Relaxed structures: CdAl2S4

In CdAl2S4, every S atom was replaced by Se or Te. Each began in the structure of CdAl2S4, and the atoms and the lattice relaxed within its symmetry.

CdAl2Se4 (I-4), relaxed in LDA (CP2K):
{"group": "I-4", "cell": {"a": 5.671, "c": 10.675}, "sites": [["Al", "2b", 0, 0, 0.5], ["Al", "2c", 0, 0.5, 0.25], ["Cd", "2a", 0, 0, 0], ["Se", "8g", 0.223, 0.2413, 0.64]]}

CdAl2Te4 (I-4), relaxed in PBEsol (Quantum ESPRESSO):
{"group": "I-4", "cell": {"a": 6.134, "c": 11.772}, "sites": [["Al", "2b", 0, 0, 0.5], ["Al", "2c", 0, 0.5, 0.25], ["Cd", "2a", 0, 0, 0], ["Te", "8g", 0.2219, 0.2513, 0.6397]]}

CdAl2Te4 (I-4), relaxed in LDA (CP2K):
{"group": "I-4", "cell": {"a": 6.082, "c": 11.722}, "sites": [["Al", "2b", 0, 0, 0.5], ["Al", "2c", 0, 0.5, 0.25], ["Cd", "2a", 0, 0, 0], ["Te", "8g", 0.2215, 0.2512, 0.6396]]}

CdAl2Se4 (I-4), held on the lattice of CdAl2S4, relaxed in r2SCAN (VASP):
{"group": "I-4", "cell": {"a": 5.595, "c": 10.149}, "sites": [["Al", "2b", 0, 0, 0.5], ["Al", "2c", 0, 0.5, 0.25], ["Cd", "2a", 0, 0, 0], ["Se", "8g", 0.2174, 0.2453, 0.6436]]}

CdAl2Se4 (I-4), held on the lattice of CdAl2S4, relaxed in PBEsol (Quantum ESPRESSO):
{"group": "I-4", "cell": {"a": 5.525, "c": 10.145}, "sites": [["Al", "2b", 0, 0, 0.5], ["Al", "2c", 0, 0.5, 0.25], ["Cd", "2a", 0, 0, 0], ["Se", "8g", 0.2122, 0.2536, 0.6459]]}

CdAl2Se4 (I-4), held on the lattice of CdAl2S4, relaxed in LDA (CP2K):
{"group": "I-4", "cell": {"a": 5.452, "c": 10.054}, "sites": [["Al", "2b", 0, 0, 0.5], ["Al", "2c", 0, 0.5, 0.25], ["Cd", "2a", 0, 0, 0], ["Se", "8g", 0.2104, 0.255, 0.6465]]}
